Relaxed structures: SnGeS2

Superlattices of SnGeS2 and SnGeSe2 were built with (100) interfaces. Each has n planes of S and then n of Se, and n was varied. Indices refer to the conventional cell of the ordered crystal (Cm). On the hexagonal axes of the simpler crystal in which Ge and Sn aren't told apart, (100) is of the type {0001}. Each stands free: its atoms and lattice relaxed, so the two kinds of layer share one in-plane lattice. The two pure crystals are given unstrained, in the same structure.

SnGeS2 (Cm), relaxed in TPSS (VASP):
{"group": "Cm", "cell": {"a": 7.057, "b": 3.95, "c": 6.872, "beta": 108.84}, "sites": [["Ge", "2a", 0.0106, 0, 0.9998], ["S", "2a", 0.2097, 0.5, 0.2231], ["S", "2a", 0.221, 0, 0.7564], ["Sn", "2a", 0.4957, 0, 0.4997]]}

SnGeSeS (Pm), 1 + 1 superlattice, relaxed in PBE (GPAW):
{"group": "Pm", "cell": {"a": 7.023, "b": 4.033, "c": 7.258, "beta": 108.62}, "sites": [["Ge", "1a", 0.0007, 0, 0.001], ["Ge", "1b", 0.0041, 0.5, 0.5247], ["S", "1a", 0.2174, 0, 0.7078], ["S", "1b", 0.7554, 0.5, 0.7139], ["Se", "1a", 0.7526, 0, 0.2213], ["Se", "1b", 0.2231, 0.5, 0.2071], ["Sn", "1a", 0.507, 0, 0.5079], ["Sn", "1b", 0.4977, 0.5, 0.9903]]}

SnGeSeS (Pm), 2 + 2 superlattice, relaxed in PBE (GPAW):
{"group": "Pm", "cell": {"a": 7.012, "b": 4.036, "c": 14.002, "beta": 99.5}, "sites": [["Ge", "1a", 0.4894, 0, 0.4826], ["Ge", "1a", 0.9989, 0, 0.0034], ["Ge", "1b", 0.2431, 0.5, 0.2429], ["Ge", "1b", 0.7445, 0.5, 0.7428], ["S", "1a", 0.1454, 0, 0.3884], ["S", "1a", 0.3687, 0, 0.152], ["S", "1b", 0.6174, 0.5, 0.3929], ["S", "1b", 0.8997, 0.5, 0.1481], ["Se", "1a", 0.647, 0, 0.8946], ["Se", "1a", 0.8688, 0, 0.6416], ["Se", "1b", 0.1209, 0.5, 0.9011], ["Se", "1b", 0.393, 0.5, 0.6348], ["Sn", "1a", 0.2524, 0, 0.7499], ["Sn", "1a", 0.7501, 0, 0.2505], ["Sn", "1b", 0.504, 0.5, 0.009], ["Sn", "1b", 0.9987, 0.5, 0.4914]]}

SnGeSeS (Pm), 2 + 2 superlattice, relaxed in PBEsol (SIESTA):
{"group": "Pm", "cell": {"a": 7.004, "b": 4.021, "c": 13.384, "beta": 100.12}, "sites": [["Ge", "1a", 0.0075, 0, 0.0176], ["Ge", "1a", 0.4926, 0, 0.4903], ["Ge", "1b", 0.2493, 0.5, 0.2537], ["Ge", "1b", 0.7492, 0.5, 0.7532], ["S", "1a", 0.1438, 0, 0.3781], ["S", "1a", 0.3644, 0, 0.1445], ["S", "1b", 0.6116, 0.5, 0.3831], ["S", "1b", 0.8994, 0.5, 0.1401], ["Se", "1a", 0.646, 0, 0.8882], ["Se", "1a", 0.8638, 0, 0.6338], ["Se", "1b", 0.1175, 0.5, 0.8955], ["Se", "1b", 0.3915, 0.5, 0.6264], ["Sn", "1a", 0.2521, 0, 0.7556], ["Sn", "1a", 0.7506, 0, 0.2554], ["Sn", "1b", 0.5044, 0.5, 0.0151], ["Sn", "1b", 0.9982, 0.5, 0.4953]]}

SnGeSeS (Pm), 3 + 3 superlattice, relaxed in PBE (GPAW) (doubtful: differences from other cells or methods may come from unequal k-meshes, smearings or other settings):
{"group": "Pm", "cell": {"a": 7.012, "b": 4.029, "c": 20.82, "beta": 90.22}, "sites": [["Ge", "1a", 0.0009, 0, 0.0046], ["Ge", "1a", 0.3329, 0, 0.3252], ["Ge", "1a", 0.6668, 0, 0.6584], ["Ge", "1b", 0.1651, 0.5, 0.1643], ["Ge", "1b", 0.4983, 0.5, 0.4852], ["Ge", "1b", 0.8326, 0.5, 0.831], ["S", "1a", 0.0115, 0, 0.2625], ["S", "1a", 0.3146, 0, 0.1043], ["S", "1a", 0.6486, 0, 0.4259], ["S", "1b", 0.1802, 0.5, 0.4233], ["S", "1b", 0.484, 0.5, 0.2658], ["S", "1b", 0.8479, 0.5, 0.1021], ["Se", "1a", 0.3446, 0, 0.5875], ["Se", "1a", 0.6789, 0, 0.933], ["Se", "1a", 0.9842, 0, 0.7639], ["Se", "1b", 0.1516, 0.5, 0.9372], ["Se", "1b", 0.5127, 0.5, 0.7604], ["Se", "1b", 0.8187, 0.5, 0.5917], ["Sn", "1a", 0.0057, 0, 0.4912], ["Sn", "1a", 0.3379, 0, 0.8359], ["Sn", "1a", 0.6716, 0, 0.1698], ["Sn", "1b", 0.1705, 0.5, 0.6633], ["Sn", "1b", 0.5031, 0.5, 0.0085], ["Sn", "1b", 0.8371, 0.5, 0.3308]]}

SnGeSeS (Pm), 3 + 3 superlattice, relaxed in PBEsol (SIESTA) (doubtful: differences from other cells or methods may come from unequal k-meshes, smearings or other settings):
{"group": "Pm", "cell": {"a": 7.044, "b": 4.018, "c": 19.813, "beta": 90.46}, "sites": [["Ge", "1a", 0.0119, 0, 0.0149], ["Ge", "1a", 0.3462, 0, 0.3321], ["Ge", "1a", 0.6748, 0, 0.6654], ["Ge", "1b", 0.1711, 0.5, 0.1717], ["Ge", "1b", 0.502, 0.5, 0.4891], ["Ge", "1b", 0.8372, 0.5, 0.838], ["S", "1a", 0.0025, 0, 0.2564], ["S", "1a", 0.3028, 0, 0.1005], ["S", "1a", 0.6362, 0, 0.4186], ["S", "1b", 0.1797, 0.5, 0.4166], ["S", "1b", 0.48, 0.5, 0.2604], ["S", "1b", 0.8469, 0.5, 0.0973], ["Se", "1a", 0.3403, 0, 0.5816], ["Se", "1a", 0.6736, 0, 0.9296], ["Se", "1a", 0.9762, 0, 0.7598], ["Se", "1b", 0.1462, 0.5, 0.9344], ["Se", "1b", 0.5098, 0.5, 0.7558], ["Se", "1b", 0.8124, 0.5, 0.5862], ["Sn", "1a", 0.0109, 0, 0.4929], ["Sn", "1a", 0.3404, 0, 0.8403], ["Sn", "1a", 0.6787, 0, 0.1732], ["Sn", "1b", 0.172, 0.5, 0.6655], ["Sn", "1b", 0.5065, 0.5, 0.0127], ["Sn", "1b", 0.8418, 0.5, 0.333]]}

SnGeSe2 (Cm), relaxed in PBEsol (SIESTA):
{"group": "Cm", "cell": {"a": 7.16, "b": 4.104, "c": 7.131, "beta": 109.29}, "sites": [["Ge", "2a", 0.4956, 0.5, 0.997], ["Se", "2a", 0.2191, 0.5, 0.225], ["Se", "2a", 0.2309, 0, 0.7599], ["Sn", "2a", 0.4913, 0, 0.4971]]}
